Relaxed structures: Pb2CSn

Biaxial strain was applied to Pb2CSn in the (001) plane. Positive strain is tensile. Indices refer to the conventional cell of the ordered crystal (Ama2). The atoms and the rest of the lattice relaxed, so that the only stress is the imposed one.

Pb2CSn (Ama2), relaxed in PBEsol (GPAW):
{"group": "Ama2", "cell": {"a": 3.635, "b": 10.528, "c": 10.502}, "sites": [["C", "4b", 0.25, 0.2857, 0.0711], ["Pb", "4b", 0.25, 0.3515, 0.5552], ["Pb", "4b", 0.25, 0.3688, 0.8736], ["Sn", "4b", 0.25, 0.3822, 0.2501]]}

Pb2CSn (Ama2), +0.5% biaxial strain in the (001) plane, relaxed in r2SCAN (VASP):
{"group": "Ama2", "cell": {"a": 3.701, "b": 10.748, "c": 10.638}, "sites": [["C", "4b", 0.25, 0.289, 0.0715], ["Pb", "4b", 0.25, 0.3461, 0.5545], ["Pb", "4b", 0.25, 0.369, 0.8753], ["Sn", "4b", 0.25, 0.3836, 0.2487]]}

Pb2CSn (Ama2), +0.5% biaxial strain in the (001) plane, relaxed in PBEsol (GPAW):
{"group": "Ama2", "cell": {"a": 3.653, "b": 10.581, "c": 10.486}, "sites": [["C", "4b", 0.25, 0.2856, 0.0711], ["Pb", "4b", 0.25, 0.3506, 0.5553], ["Pb", "4b", 0.25, 0.369, 0.8737], ["Sn", "4b", 0.25, 0.3826, 0.2499]]}

Pb2CSn (Ama2), +1% biaxial strain in the (001) plane, relaxed in r2SCAN (VASP):
{"group": "Ama2", "cell": {"a": 3.719, "b": 10.802, "c": 10.621}, "sites": [["C", "4b", 0.25, 0.2892, 0.0715], ["Pb", "4b", 0.25, 0.3449, 0.5546], ["Pb", "4b", 0.25, 0.3695, 0.8753], ["Sn", "4b", 0.25, 0.3841, 0.2487]]}

Pb2CSn (Ama2), +1% biaxial strain in the (001) plane, relaxed in PBEsol (GPAW):
{"group": "Ama2", "cell": {"a": 3.671, "b": 10.634, "c": 10.47}, "sites": [["C", "4b", 0.25, 0.2856, 0.0711], ["Pb", "4b", 0.25, 0.3496, 0.5554], ["Pb", "4b", 0.25, 0.3692, 0.8737], ["Sn", "4b", 0.25, 0.3829, 0.2498]]}

Pb2CSn (Ama2), +1.5% biaxial strain in the (001) plane, relaxed in r2SCAN (VASP):
{"group": "Ama2", "cell": {"a": 3.737, "b": 10.855, "c": 10.607}, "sites": [["C", "4b", 0.25, 0.2896, 0.0714], ["Pb", "4b", 0.25, 0.3436, 0.5546], ["Pb", "4b", 0.25, 0.3699, 0.8753], ["Sn", "4b", 0.25, 0.3846, 0.2486]]}

Pb2CSn (Ama2), +1.5% biaxial strain in the (001) plane, relaxed in PBEsol (GPAW):
{"group": "Ama2", "cell": {"a": 3.69, "b": 10.686, "c": 10.453}, "sites": [["C", "4b", 0.25, 0.2857, 0.0711], ["Pb", "4b", 0.25, 0.3485, 0.5554], ["Pb", "4b", 0.25, 0.3696, 0.8737], ["Sn", "4b", 0.25, 0.3833, 0.2497]]}

Pb2CSn (Ama2), +1.5% biaxial strain in the (001) plane, other dimensions held, relaxed in r2SCAN (VASP):
{"group": "Ama2", "cell": {"a": 3.737, "b": 10.855, "c": 10.655}, "sites": [["C", "4b", 0.25, 0.2896, 0.0715], ["Pb", "4b", 0.25, 0.3436, 0.5545], ["Pb", "4b", 0.25, 0.3693, 0.8757], ["Sn", "4b", 0.25, 0.3842, 0.2483]]}

Pb2CSn (Ama2), +1.5% biaxial strain in the (001) plane, other dimensions held, relaxed in PBEsol (GPAW):
{"group": "Ama2", "cell": {"a": 3.69, "b": 10.686, "c": 10.501}, "sites": [["C", "4b", 0.25, 0.2859, 0.0712], ["Pb", "4b", 0.25, 0.3484, 0.5553], ["Pb", "4b", 0.25, 0.3691, 0.8741], ["Sn", "4b", 0.25, 0.383, 0.2494]]}
